Computed properties of AuAgSb4 (P2/m)

AuAgSb4 was modelled from AuAgSn4 (P-1) by replacing Sn by Sb.

How was it computed?
Structure relaxed by PBEsol in a DFT program. Relaxed separately: the hybrid HSE06, the machine-learned potential PET-OMAD-S and r2SCAN.

Computing times, on virtual CPUs of a shared AMD EPYC server
Method | k-points | One run
PBEsol | 8×8×6 | 84 s on 1 CPU
r2SCAN | 8×8×6 | 66 s on 1 CPU
HSE06 | 7×7×5 | 61 s on 6 CPUs
PET-OMAD-S | n/a | under 1 s on 1 CPU
One run is the wall time to compute the 6-atom cell from scratch, at fixed geometry with those k-points, plus any analysis of its bands, orbitals and charges, which differs between methods.

The cell's proportions changed by 90% as it relaxed. PBEsol: This metal's shear constants change too much with the k-mesh or smearing to give. HSE06 tends to make a metal's bands too wide and its moments too large, so a GGA is often nearer to measurement. The density of states is a broadened average over interpolated bands, and can be 20% or more from the value at the Fermi level itself. A review of the runs doubts the density of states from HSE06, as the k-mesh, or the interpolation on it, may be too coarse.

Where are the atoms?
The crystal is monoclinic (P2/m). Its primitive cell in extended XYZ format, in Å:
6
Lattice="4.7991 0.028 1.5134 0.0187 4.0519 -0.1344 2.7171 0.2647 8.3624" pbc="T T T"
Ag 0 0 0
Sb 1.121 2.075 1.561
Sb 6.413 2.27 8.181
Sb 2.632 0.099 3.361
Sb 4.884 0.193 6.515
Au 3.767 2.172 4.871

What is known of its stability?
At 0 K, PET-OMAD-S finds no imaginary vibration in a supercell of 24 atoms. In PBEsol it is unstable against its elements.

What does the calculation predict?
Formation energy (eV/atom): PBEsol gives 0.023, HSE06 gives 0.068, PET-OMAD-S gives 0.032, r2SCAN gives 0.059
Volume per atom (Å³): PBEsol gives 24.35, HSE06 gives 25.13, PET-OMAD-S gives 24.34, r2SCAN gives 25.21
Bulk modulus (GPa): PBEsol gives 79, PET-OMAD-S gives 72, r2SCAN gives 68
Density of states at E_F (states/eV per atom): PBEsol gives 0.55, HSE06 gives 0.38, r2SCAN gives 0.44
Highest phonon at Γ (cm⁻¹): PBEsol gives 135, HSE06 gives 140, PET-OMAD-S gives 133, r2SCAN gives 131

It has no band gap in PBEsol. It has none in HSE06 either.